Relaxed structures: Fe3Ga

Shear strain was applied to Fe3Ga between [001] and [110]. The strain is the decrease of the right angle between them, in hundredths of a radian. Only the atoms relaxed in the strained cells.

Fe3Ga (Pm-3m), spin-polarized, relaxed in vdW-DF-cx (VASP):
{"group": "Pm-3m", "cell": {"a": 3.605}, "sites": [["Fe", "3c", 0, 0.5, 0.5], ["Ga", "1a", 0, 0, 0]]}

Fe3Ga (Pm-3m), spin-polarized, relaxed in rMS-RPBEl (VASP):
{"group": "Pm-3m", "cell": {"a": 3.634}, "sites": [["Fe", "3c", 0, 0.5, 0.5], ["Ga", "1a", 0, 0, 0]]}

Fe3Ga (Pm-3m), spin-polarized, relaxed in LDA (CP2K):
{"group": "Pm-3m", "cell": {"a": 3.569}, "sites": [["Fe", "3c", 0, 0.5, 0.5], ["Ga", "1a", 0, 0, 0]]}

Fe3Ga (Pm-3m), +1.5% shear strain between [001] and [110], spin-polarized, relaxed in r2SCAN (our DFT code):
{"group": "C2/m", "cell": {"a": 5.149, "b": 5.149, "c": 3.641, "beta": 90.86}, "sites": [["Fe", "2b", 0, 0.5, 0], ["Fe", "4f", 0.25, 0.25, 0.5], ["Ga", "2a", 0, 0, 0]]}

Fe3Ga (Pm-3m), +1.5% shear strain between [001] and [110], spin-polarized, relaxed in PBEsol (our DFT code):
{"group": "C2/m", "cell": {"a": 5.089, "b": 5.089, "c": 3.598, "beta": 90.86}, "sites": [["Fe", "2b", 0, 0.5, 0], ["Fe", "4f", 0.25, 0.25, 0.5], ["Ga", "2a", 0, 0, 0]]}

Fe3Ga (Pm-3m), +1.5% shear strain between [001] and [110], spin-polarized, relaxed in vdW-DF-cx (VASP):
{"group": "C2/m", "cell": {"a": 5.098, "b": 5.098, "c": 3.605, "beta": 90.86}, "sites": [["Fe", "2b", 0, 0.5, 0], ["Fe", "4f", 0.25, 0.25, 0.5], ["Ga", "2a", 0, 0, 0]]}

Fe3Ga (Pm-3m), +1.5% shear strain between [001] and [110], spin-polarized, relaxed in rMS-RPBEl (VASP):
{"group": "C2/m", "cell": {"a": 5.139, "b": 5.139, "c": 3.634, "beta": 90.86}, "sites": [["Fe", "2b", 0, 0.5, 0], ["Fe", "4f", 0.25, 0.25, 0.5], ["Ga", "2a", 0, 0, 0]]}

Fe3Ga (Pm-3m), +1.5% shear strain between [001] and [110], spin-polarized, relaxed in r2SCAN+rVV10 (VASP):
{"group": "C2/m", "cell": {"a": 5.133, "b": 5.133, "c": 3.629, "beta": 90.86}, "sites": [["Fe", "2b", 0, 0.5, 0], ["Fe", "4f", 0.25, 0.25, 0.5], ["Ga", "2a", 0, 0, 0]]}

Fe3Ga (Pm-3m), +1.5% shear strain between [001] and [110], spin-polarized, relaxed in HSE06 (our DFT code):
{"group": "C2/m", "cell": {"a": 5.24, "b": 5.24, "c": 3.705, "beta": 90.86}, "sites": [["Fe", "2b", 0, 0.5, 0], ["Fe", "4f", 0.25, 0.25, 0.5], ["Ga", "2a", 0, 0, 0]]}

Fe3Ga (Pm-3m), +1.5% shear strain between [001] and [110], spin-polarized, relaxed in LDA (CP2K):
{"group": "C2/m", "cell": {"a": 5.048, "b": 5.048, "c": 3.569, "beta": 90.86}, "sites": [["Fe", "2b", 0, 0.5, 0], ["Fe", "4f", 0.25, 0.25, 0.5], ["Ga", "2a", 0, 0, 0]]}

Fe3Ga (Pm-3m), +3% shear strain between [001] and [110], spin-polarized, relaxed in r2SCAN (our DFT code):
{"group": "C2/m", "cell": {"a": 5.15, "b": 5.149, "c": 3.641, "beta": 91.72}, "sites": [["Fe", "2b", 0, 0.5, 0], ["Fe", "4f", 0.25, 0.25, 0.5], ["Ga", "2a", 0, 0, 0]]}

Fe3Ga (Pm-3m), +3% shear strain between [001] and [110], spin-polarized, relaxed in PBEsol (our DFT code):
{"group": "C2/m", "cell": {"a": 5.089, "b": 5.089, "c": 3.599, "beta": 91.72}, "sites": [["Fe", "2b", 0, 0.5, 0], ["Fe", "4f", 0.25, 0.25, 0.5], ["Ga", "2a", 0, 0, 0]]}

Fe3Ga (Pm-3m), +3% shear strain between [001] and [110], spin-polarized, relaxed in vdW-DF-cx (VASP):
{"group": "C2/m", "cell": {"a": 5.099, "b": 5.098, "c": 3.605, "beta": 91.72}, "sites": [["Fe", "2b", 0, 0.5, 0], ["Fe", "4f", 0.25, 0.25, 0.5], ["Ga", "2a", 0, 0, 0]]}

Fe3Ga (Pm-3m), +3% shear strain between [001] and [110], spin-polarized, relaxed in rMS-RPBEl (VASP):
{"group": "C2/m", "cell": {"a": 5.14, "b": 5.139, "c": 3.634, "beta": 91.72}, "sites": [["Fe", "2b", 0, 0.5, 0], ["Fe", "4f", 0.25, 0.25, 0.5], ["Ga", "2a", 0, 0, 0]]}

Fe3Ga (Pm-3m), +3% shear strain between [001] and [110], spin-polarized, relaxed in r2SCAN+rVV10 (VASP):
{"group": "C2/m", "cell": {"a": 5.133, "b": 5.133, "c": 3.63, "beta": 91.72}, "sites": [["Fe", "2b", 0, 0.5, 0], ["Fe", "4f", 0.25, 0.25, 0.5], ["Ga", "2a", 0, 0, 0]]}

Fe3Ga (Pm-3m), +3% shear strain between [001] and [110], spin-polarized, relaxed in HSE06 (our DFT code):
{"group": "C2/m", "cell": {"a": 5.241, "b": 5.24, "c": 3.706, "beta": 91.72}, "sites": [["Fe", "2b", 0, 0.5, 0], ["Fe", "4f", 0.25, 0.25, 0.5], ["Ga", "2a", 0, 0, 0]]}

Fe3Ga (Pm-3m), +3% shear strain between [001] and [110], spin-polarized, relaxed in LDA (CP2K):
{"group": "C2/m", "cell": {"a": 5.048, "b": 5.048, "c": 3.57, "beta": 91.72}, "sites": [["Fe", "2b", 0, 0.5, 0], ["Fe", "4f", 0.25, 0.25, 0.5], ["Ga", "2a", 0, 0, 0]]}

Fe3Ga (Pm-3m), +4.5% shear strain between [001] and [110], spin-polarized, relaxed in r2SCAN (our DFT code):
{"group": "C2/m", "cell": {"a": 5.151, "b": 5.149, "c": 3.642, "beta": 92.58}, "sites": [["Fe", "2b", 0, 0.5, 0], ["Fe", "4f", 0.25, 0.25, 0.5], ["Ga", "2a", 0, 0, 0]]}

Fe3Ga (Pm-3m), +4.5% shear strain between [001] and [110], spin-polarized, relaxed in PBEsol (our DFT code):
{"group": "C2/m", "cell": {"a": 5.09, "b": 5.089, "c": 3.599, "beta": 92.58}, "sites": [["Fe", "2b", 0, 0.5, 0], ["Fe", "4f", 0.25, 0.25, 0.5], ["Ga", "2a", 0, 0, 0]]}

Fe3Ga (Pm-3m), +4.5% shear strain between [001] and [110], spin-polarized, relaxed in vdW-DF-cx (VASP):
{"group": "C2/m", "cell": {"a": 5.1, "b": 5.098, "c": 3.606, "beta": 92.58}, "sites": [["Fe", "2b", 0, 0.5, 0], ["Fe", "4f", 0.25, 0.25, 0.5], ["Ga", "2a", 0, 0, 0]]}

Fe3Ga (Pm-3m), +4.5% shear strain between [001] and [110], spin-polarized, relaxed in rMS-RPBEl (VASP):
{"group": "C2/m", "cell": {"a": 5.141, "b": 5.139, "c": 3.635, "beta": 92.58}, "sites": [["Fe", "2b", 0, 0.5, 0], ["Fe", "4f", 0.25, 0.25, 0.5], ["Ga", "2a", 0, 0, 0]]}

Fe3Ga (Pm-3m), +4.5% shear strain between [001] and [110], spin-polarized, relaxed in r2SCAN+rVV10 (VASP):
{"group": "C2/m", "cell": {"a": 5.134, "b": 5.133, "c": 3.63, "beta": 92.58}, "sites": [["Fe", "2b", 0, 0.5, 0], ["Fe", "4f", 0.25, 0.25, 0.5], ["Ga", "2a", 0, 0, 0]]}

Fe3Ga (Pm-3m), +4.5% shear strain between [001] and [110], spin-polarized, relaxed in HSE06 (our DFT code):
{"group": "C2/m", "cell": {"a": 5.241, "b": 5.24, "c": 3.706, "beta": 92.58}, "sites": [["Fe", "2b", 0, 0.5, 0], ["Fe", "4f", 0.25, 0.25, 0.5], ["Ga", "2a", 0, 0, 0]]}

Fe3Ga (Pm-3m), +4.5% shear strain between [001] and [110], spin-polarized, relaxed in LDA (CP2K):
{"group": "C2/m", "cell": {"a": 5.049, "b": 5.048, "c": 3.57, "beta": 92.58}, "sites": [["Fe", "2b", 0, 0.5, 0], ["Fe", "4f", 0.25, 0.25, 0.5], ["Ga", "2a", 0, 0, 0]]}
